Relaxed structures: BiSbTe3

One point defect at a time was put into BiSbTe3: Te vacancy (next to 3 Bi and 3 Sb); Te vacancy (next to 3 Sb); Bi vacancy. The perfect cell has 35 atoms. Its lattice was held, and the atoms relaxed.

BiSbTe3 (R3m), relaxed in PBE+D3(BJ) (VASP):
{"group": "R3m", "cell": {"a": 4.328, "c": 30.08}, "sites": [["Bi", "3a", 0, 0, 0.6009], ["Sb", "3a", 0, 0, 0.3994], ["Te", "3a", 0, 0, 0.0023], ["Te", "3a", 0, 0, 0.209], ["Te", "3a", 0, 0, 0.7884]]}

A neutral Te vacancy (next to 3 Bi and 3 Sb) in BiSbTe3 (R3m), 35-atom cell, relaxed in PBE+D3(BJ) (VASP):
{"group": "R3", "cell": {"a": 11.451, "c": 30.08}, "sites": [["Bi", "3a", 0, 0, 0.6042], ["Bi", "9b", 0.0513, 0.812, 0.2682], ["Bi", "9b", 0.1504, 0.4391, 0.6011], ["Sb", "3a", 0, 0, 0.3981], ["Sb", "9b", 0.0434, 0.827, 0.0649], ["Sb", "9b", 0.1463, 0.4265, 0.3996], ["Te", "3a", 0, 0, 0.2094], ["Te", "3a", 0, 0, 0.7883], ["Te", "9b", 0.0363, 0.8001, 0.4527], ["Te", "9b", 0.0477, 0.8067, 0.8748], ["Te", "9b", 0.0503, 0.8086, 0.6693], ["Te", "9b", 0.1358, 0.4315, 0.2107], ["Te", "9b", 0.1415, 0.4274, 0.7895], ["Te", "9b", 0.1417, 0.425, 0.0018]]}

A neutral Te vacancy (next to 3 Sb) in BiSbTe3 (R3m), 35-atom cell, relaxed in PBE+D3(BJ) (VASP):
{"group": "R3", "cell": {"a": 11.451, "c": 30.08}, "sites": [["Bi", "3a", 0, 0, 0.0288], ["Bi", "9b", 0.0416, 0.806, 0.696], ["Bi", "9b", 0.1431, 0.4288, 0.029], ["Sb", "3a", 0, 0, 0.8288], ["Sb", "9b", 0.0478, 0.8095, 0.4951], ["Sb", "9b", 0.1534, 0.4409, 0.8287], ["Te", "3a", 0, 0, 0.4306], ["Te", "3a", 0, 0, 0.6374], ["Te", "9b", 0.0472, 0.8085, 0.0972], ["Te", "9b", 0.0481, 0.8149, 0.3031], ["Te", "9b", 0.0513, 0.8089, 0.8832], ["Te", "9b", 0.1353, 0.4298, 0.4325], ["Te", "9b", 0.1408, 0.4251, 0.2162], ["Te", "9b", 0.1438, 0.4268, 0.6379]]}

A neutral Bi vacancy in BiSbTe3 (R3m), 35-atom cell, spin-polarized, relaxed in PBE+D3(BJ) (VASP):
{"group": "R3", "cell": {"a": 11.451, "c": 30.08}, "sites": [["Bi", "9b", 0.0556, 0.8095, 0.9807], ["Bi", "9b", 0.1383, 0.4214, 0.3129], ["Sb", "3a", 0, 0, 0.1137], ["Sb", "9b", 0.0336, 0.7987, 0.7791], ["Sb", "9b", 0.1396, 0.427, 0.1153], ["Te", "3a", 0, 0, 0.5034], ["Te", "3a", 0, 0, 0.7167], ["Te", "3a", 0, 0, 0.9241], ["Te", "9b", 0.0469, 0.8069, 0.5891], ["Te", "9b", 0.047, 0.8096, 0.1698], ["Te", "9b", 0.0471, 0.8159, 0.3831], ["Te", "9b", 0.1385, 0.4304, 0.5047], ["Te", "9b", 0.1443, 0.4267, 0.717], ["Te", "9b", 0.1515, 0.4402, 0.9239]]}
